Relaxed structures: LiNbO3

Shear strain was applied to LiNbO3 between [1-100] and [11-20]. The strain is the decrease of the right angle between them, in hundredths of a radian. Only the atoms relaxed in the strained cells.

LiNbO3 (R-3), relaxed in rev-vdW-DF2 (CP2K):
{"group": "R-3", "cell": {"a": 5.246, "c": 14.271}, "sites": [["Li", "6c", 0, 0, 0.1411], ["Nb", "6c", 0, 0, 0.3566], ["O", "18f", 0.0164, 0.639, 0.9219]]}

LiNbO3 (R-3), +1.5% shear strain between [1-100] and [11-20], relaxed in HSE06 (our DFT code):
{"group": "P-1", "cell": {"a": 5.164, "b": 5.198, "c": 5.619, "alpha": 62.71, "beta": 62.78, "gamma": 60.65}, "sites": [["Li", "2i", 0.142, 0.1443, 0.5714], ["Nb", "2i", 0.3561, 0.3533, 0.9341], ["O", "2i", 0.0606, 0.4566, 0.7697], ["O", "2i", 0.287, 0.9376, 0.2302], ["O", "2i", 0.4586, 0.7104, 0.7683]]}

LiNbO3 (R-3), +1.5% shear strain between [1-100] and [11-20], relaxed in PBEsol (our DFT code):
{"group": "P-1", "cell": {"a": 5.162, "b": 5.195, "c": 5.587, "alpha": 62.56, "beta": 62.62, "gamma": 60.65}, "sites": [["Li", "2i", 0.143, 0.1441, 0.5704], ["Nb", "2i", 0.3563, 0.3535, 0.9334], ["O", "2i", 0.0596, 0.457, 0.7668], ["O", "2i", 0.2836, 0.9384, 0.2332], ["O", "2i", 0.4585, 0.714, 0.7654]]}

LiNbO3 (R-3), +1.5% shear strain between [1-100] and [11-20], relaxed in r2SCAN (our DFT code):
{"group": "P-1", "cell": {"a": 5.175, "b": 5.209, "c": 5.603, "alpha": 62.56, "beta": 62.62, "gamma": 60.65}, "sites": [["Li", "2i", 0.1429, 0.1441, 0.5702], ["Nb", "2i", 0.357, 0.3541, 0.9314], ["O", "2i", 0.0604, 0.456, 0.7672], ["O", "2i", 0.2838, 0.9378, 0.2328], ["O", "2i", 0.4577, 0.7138, 0.7658]]}

LiNbO3 (R-3), +1.5% shear strain between [1-100] and [11-20], relaxed in HISS (our DFT code):
{"group": "P-1", "cell": {"a": 5.151, "b": 5.185, "c": 5.592, "alpha": 62.64, "beta": 62.71, "gamma": 60.65}, "sites": [["Li", "2i", 0.1417, 0.1438, 0.5726], ["Nb", "2i", 0.3556, 0.3529, 0.9355], ["O", "2i", 0.0604, 0.4568, 0.7703], ["O", "2i", 0.2876, 0.9378, 0.2295], ["O", "2i", 0.4587, 0.7098, 0.769]]}

LiNbO3 (R-3), +1.5% shear strain between [1-100] and [11-20], relaxed in rev-vdW-DF2 (CP2K):
{"group": "P-1", "cell": {"a": 5.212, "b": 5.246, "c": 5.629, "alpha": 62.49, "beta": 62.55, "gamma": 60.65}, "sites": [["Li", "2i", 0.1413, 0.1413, 0.5767], ["Nb", "2i", 0.3573, 0.3546, 0.9303], ["O", "2i", 0.0603, 0.4562, 0.7657], ["O", "2i", 0.2825, 0.9376, 0.2341], ["O", "2i", 0.4561, 0.7161, 0.7653]]}

LiNbO3 (R-3), +3% shear strain between [1-100] and [11-20], relaxed in HSE06 (our DFT code):
{"group": "P-1", "cell": {"a": 5.13, "b": 5.198, "c": 5.609, "alpha": 62.91, "beta": 63.05, "gamma": 61.29}, "sites": [["Li", "2i", 0.141, 0.1464, 0.5708], ["Nb", "2i", 0.357, 0.3513, 0.9341], ["O", "2i", 0.0593, 0.4565, 0.7702], ["O", "2i", 0.2863, 0.9371, 0.2297], ["O", "2i", 0.4607, 0.7085, 0.7673]]}

LiNbO3 (R-3), +3% shear strain between [1-100] and [11-20], relaxed in PBEsol (our DFT code):
{"group": "P-1", "cell": {"a": 5.128, "b": 5.196, "c": 5.577, "alpha": 62.76, "beta": 62.89, "gamma": 61.29}, "sites": [["Li", "2i", 0.1427, 0.1453, 0.57], ["Nb", "2i", 0.3571, 0.3515, 0.9335], ["O", "2i", 0.0582, 0.457, 0.7673], ["O", "2i", 0.2829, 0.9379, 0.2328], ["O", "2i", 0.4602, 0.7123, 0.7645]]}

LiNbO3 (R-3), +3% shear strain between [1-100] and [11-20], relaxed in r2SCAN (our DFT code):
{"group": "P-1", "cell": {"a": 5.142, "b": 5.21, "c": 5.592, "alpha": 62.76, "beta": 62.9, "gamma": 61.29}, "sites": [["Li", "2i", 0.1425, 0.1454, 0.5698], ["Nb", "2i", 0.3578, 0.3521, 0.9314], ["O", "2i", 0.059, 0.4559, 0.7676], ["O", "2i", 0.2831, 0.9374, 0.2324], ["O", "2i", 0.4595, 0.7121, 0.7649]]}

LiNbO3 (R-3), +3% shear strain between [1-100] and [11-20], relaxed in HISS (our DFT code):
{"group": "P-1", "cell": {"a": 5.118, "b": 5.185, "c": 5.582, "alpha": 62.84, "beta": 62.98, "gamma": 61.29}, "sites": [["Li", "2i", 0.1408, 0.1458, 0.5721], ["Nb", "2i", 0.3563, 0.3509, 0.9356], ["O", "2i", 0.0591, 0.4568, 0.7708], ["O", "2i", 0.2868, 0.9373, 0.229], ["O", "2i", 0.4608, 0.7079, 0.7679]]}

LiNbO3 (R-3), +3% shear strain between [1-100] and [11-20], relaxed in rev-vdW-DF2 (CP2K):
{"group": "P-1", "cell": {"a": 5.178, "b": 5.246, "c": 5.618, "alpha": 62.69, "beta": 62.83, "gamma": 61.29}, "sites": [["Li", "2i", 0.1418, 0.1418, 0.5763], ["Nb", "2i", 0.358, 0.3526, 0.9303], ["O", "2i", 0.0589, 0.4564, 0.7661], ["O", "2i", 0.2821, 0.9371, 0.2337], ["O", "2i", 0.458, 0.7143, 0.7642]]}

LiNbO3 (R-3), +4.5% shear strain between [1-100] and [11-20], relaxed in HSE06 (our DFT code):
{"group": "P-1", "cell": {"a": 5.097, "b": 5.199, "c": 5.599, "alpha": 63.11, "beta": 63.32, "gamma": 61.95}, "sites": [["Li", "2i", 0.1398, 0.1494, 0.5698], ["Nb", "2i", 0.3578, 0.3493, 0.9342], ["O", "2i", 0.0581, 0.4563, 0.7706], ["O", "2i", 0.2856, 0.9366, 0.2293], ["O", "2i", 0.4631, 0.7064, 0.7663]]}

LiNbO3 (R-3), +4.5% shear strain between [1-100] and [11-20], relaxed in PBEsol (our DFT code):
{"group": "P-1", "cell": {"a": 5.094, "b": 5.197, "c": 5.567, "alpha": 62.96, "beta": 63.17, "gamma": 61.95}, "sites": [["Li", "2i", 0.1422, 0.1471, 0.5694], ["Nb", "2i", 0.3578, 0.3494, 0.9336], ["O", "2i", 0.0568, 0.457, 0.7678], ["O", "2i", 0.2823, 0.9373, 0.2324], ["O", "2i", 0.462, 0.7105, 0.7635]]}

LiNbO3 (R-3), +4.5% shear strain between [1-100] and [11-20], relaxed in r2SCAN (our DFT code):
{"group": "P-1", "cell": {"a": 5.108, "b": 5.21, "c": 5.582, "alpha": 62.96, "beta": 63.17, "gamma": 61.95}, "sites": [["Li", "2i", 0.142, 0.1471, 0.5693], ["Nb", "2i", 0.3586, 0.3501, 0.9315], ["O", "2i", 0.0578, 0.4557, 0.7681], ["O", "2i", 0.2825, 0.9369, 0.2321], ["O", "2i", 0.4614, 0.7103, 0.764]]}

LiNbO3 (R-3), +4.5% shear strain between [1-100] and [11-20], relaxed in HISS (our DFT code):
{"group": "P-1", "cell": {"a": 5.084, "b": 5.186, "c": 5.572, "alpha": 63.05, "beta": 63.25, "gamma": 61.95}, "sites": [["Li", "2i", 0.1397, 0.1485, 0.5711], ["Nb", "2i", 0.3571, 0.3489, 0.9356], ["O", "2i", 0.0579, 0.4567, 0.7712], ["O", "2i", 0.2861, 0.9368, 0.2285], ["O", "2i", 0.4631, 0.7059, 0.7669]]}

LiNbO3 (R-3), +4.5% shear strain between [1-100] and [11-20], relaxed in rev-vdW-DF2 (CP2K):
{"group": "P-1", "cell": {"a": 5.144, "b": 5.247, "c": 5.608, "alpha": 62.89, "beta": 63.1, "gamma": 61.95}, "sites": [["Li", "2i", 0.1422, 0.1426, 0.5756], ["Nb", "2i", 0.3588, 0.3506, 0.9303], ["O", "2i", 0.0575, 0.4562, 0.7666], ["O", "2i", 0.2817, 0.9367, 0.2334], ["O", "2i", 0.4604, 0.7123, 0.7629]]}
